Relaxed structures: BaLiAgGeSe4

One point defect at a time was put into BaLiAgGeSe4: Se-on-Ge antisite; Li vacancy; Li interstitial. The perfect cell has 32 atoms. Its lattice was held, and the atoms relaxed.

BaLiAgGeSe4 (I-4), relaxed in r2SCAN:
{"group": "I-4", "cell": {"a": 7.069, "c": 8.434}, "sites": [["Ag", "2c", 0, 0.5, 0.25], ["Ba", "2a", 0, 0, 0], ["Ge", "2b", 0, 0, 0.5], ["Li", "2d", 0, 0.5, 0.75], ["Se", "8g", 0.1877, 0.8013, 0.6606]]}

A neutral Se-on-Ge antisite in BaLiAgGeSe4 (I-4), 32-atom cell, relaxed in r2SCAN:
{"group": "I-4", "cell": {"a": 9.996, "c": 16.868}, "sites": [["Ag", "8g", 0.2448, 0.2466, 0.1299], ["Ba", "4e", 0, 0, 0.2499], ["Ba", "4f", 0, 0.5, 0.5004], ["Ge", "2a", 0, 0, 0], ["Ge", "2c", 0, 0.5, 0.25], ["Ge", "2d", 0, 0.5, 0.75], ["Li", "8g", 0.2498, 0.25, 0.373], ["Se", "2b", 0, 0, 0.5], ["Se", "8g", 0.0028, 0.7963, 0.5886], ["Se", "8g", 0.0047, 0.3069, 0.3303], ["Se", "8g", 0.0069, 0.3063, 0.8299], ["Se", "8g", 0.0078, 0.8067, 0.0801]]}

A neutral Se-on-Ge antisite in BaLiAgGeSe4 (I-4), 32-atom cell, relaxed in PBEsol:
{"group": "I-4", "cell": {"a": 9.9, "c": 16.545}, "sites": [["Ag", "8g", 0.2434, 0.2459, 0.1306], ["Ba", "4e", 0, 0, 0.2497], ["Ba", "4f", 0, 0.5, 0.5005], ["Ge", "2a", 0, 0, 0], ["Ge", "2c", 0, 0.5, 0.25], ["Ge", "2d", 0, 0.5, 0.75], ["Li", "8g", 0.2485, 0.7511, 0.6272], ["Se", "2b", 0, 0, 0.5], ["Se", "8g", 0.0005, 0.2051, 0.5902], ["Se", "8g", 0.0025, 0.3045, 0.332], ["Se", "8g", 0.0055, 0.3041, 0.8318], ["Se", "8g", 0.0073, 0.8042, 0.0818]]}

A neutral Li vacancy in BaLiAgGeSe4 (I-4), 32-atom cell, relaxed in r2SCAN:
{"group": "I-4", "cell": {"a": 9.996, "c": 16.868}, "sites": [["Ag", "4e", 0, 0, 0.233], ["Ag", "4f", 0, 0.5, 0.0005], ["Ba", "8g", 0.2437, 0.7467, 0.6263], ["Ge", "8g", 0.2459, 0.2492, 0.1259], ["Li", "2a", 0, 0, 0], ["Li", "2b", 0, 0, 0.5], ["Li", "2c", 0, 0.5, 0.25], ["Se", "8g", 0.0529, 0.2468, 0.0446], ["Se", "8g", 0.057, 0.7453, 0.294], ["Se", "8g", 0.0573, 0.7485, 0.7934], ["Se", "8g", 0.0615, 0.2451, 0.5439]]}

A neutral Li vacancy in BaLiAgGeSe4 (I-4), 32-atom cell, relaxed in PBEsol:
{"group": "I-4", "cell": {"a": 9.9, "c": 16.545}, "sites": [["Ag", "4e", 0, 0, 0.2665], ["Ag", "4f", 0, 0.5, 0.5019], ["Ba", "8g", 0.2448, 0.7469, 0.1257], ["Ge", "8g", 0.2471, 0.2486, 0.6266], ["Li", "2a", 0, 0, 0], ["Li", "2b", 0, 0, 0.5], ["Li", "2d", 0, 0.5, 0.75], ["Se", "8g", 0.0514, 0.2479, 0.5436], ["Se", "8g", 0.0542, 0.7479, 0.2909], ["Se", "8g", 0.0547, 0.7476, 0.7917], ["Se", "8g", 0.0587, 0.2468, 0.0423]]}

A neutral Li interstitial in BaLiAgGeSe4 (I-4), 32-atom cell, relaxed in r2SCAN:
33
Lattice="7.0688 -7.0683 0 -7.0683 -7.0688 0 -7.0686 -0.0002 -8.434" pbc="T T T"
Se -4.835 -11.892 -7.133
Se -1.944 -9.257 -7.082
Se -9.169 -9.229 -7.133
Se -4.992 -4.795 -7.082
Li -7.002 -10.56 -6.482
Ag -10.537 -7.026 -6.38
Ag -3.468 -7.026 -6.231
Li -7.002 -3.492 -5.787
Se -5.636 -8.482 -5.607
Se -8.316 -5.667 -5.621
Se -1.3 -5.57 -5.607
Se -5.689 -1.317 -5.621
Ba -3.442 -10.613 -4.269
Ba -3.494 -3.439 -4.269
Ge -6.98 -7.054 -4.232
Ge 0.043 -6.998 -4.232
Se -1.373 -8.38 -2.892
Se -5.563 -5.672 -2.892
Se 1.436 -5.66 -2.855
Se -1.304 -1.323 -2.855
Li 0.066 -3.492 -2.735
Ag 0.066 -10.56 -2.173
Li 3.6 -7.026 -2.219
Li -3.468 -7.026 -2.087
Se -4.947 -9.221 -1.451
Se -1.989 -4.831 -1.451
Se -2.161 -11.981 -1.42
Se 2.294 -9.139 -1.42
Ge -3.518 -10.575 -0.062
Ge -3.418 -3.477 -0.062
Ag 0.066 -3.492 -0.054
Ba 0.059 -14.017 -0.034
Ba 0.074 -7.104 -0.034

A neutral Li interstitial in BaLiAgGeSe4 (I-4), 32-atom cell, relaxed in PBEsol:
33
Lattice="7.0002 -6.9998 0 -6.9998 -7.0002 0 -7 -0.0002 -8.2723" pbc="T T T"
Se -4.785 -11.803 -6.977
Se -9.083 -9.113 -6.977
Se -1.898 -9.149 -6.914
Se -4.97 -4.766 -6.914
Li -6.934 -10.458 -6.404
Ag -10.434 -6.958 -6.252
Ag -3.434 -6.958 -6.126
Se -8.255 -5.614 -5.551
Li -6.935 -3.458 -5.588
Se -5.614 -1.302 -5.551
Se -5.551 -8.414 -5.527
Se -1.318 -5.501 -5.527
Ba -3.409 -10.514 -4.189
Ge -6.912 -6.99 -4.15
Ge 0.043 -6.926 -4.15
Ba -3.46 -3.402 -4.189
Se -1.364 -8.33 -2.812
Se -5.505 -5.586 -2.812
Se 1.435 -5.59 -2.763
Se -1.304 -1.325 -2.763
Li 0.065 -3.458 -2.717
Li 3.566 -6.958 -2.21
Ag 0.066 -10.458 -2.15
Li -3.434 -6.958 -1.995
Se -2.117 -11.866 -1.422
Se -4.945 -9.13 -1.447
Se 2.248 -9.05 -1.422
Se -1.924 -4.786 -1.447
Ge -3.497 -10.476 -0.062
Ge -3.372 -3.44 -0.062
Ba 0.053 -13.882 -0.034
Ba 0.079 -7.033 -0.034
Ag 0.065 -3.458 -0.032
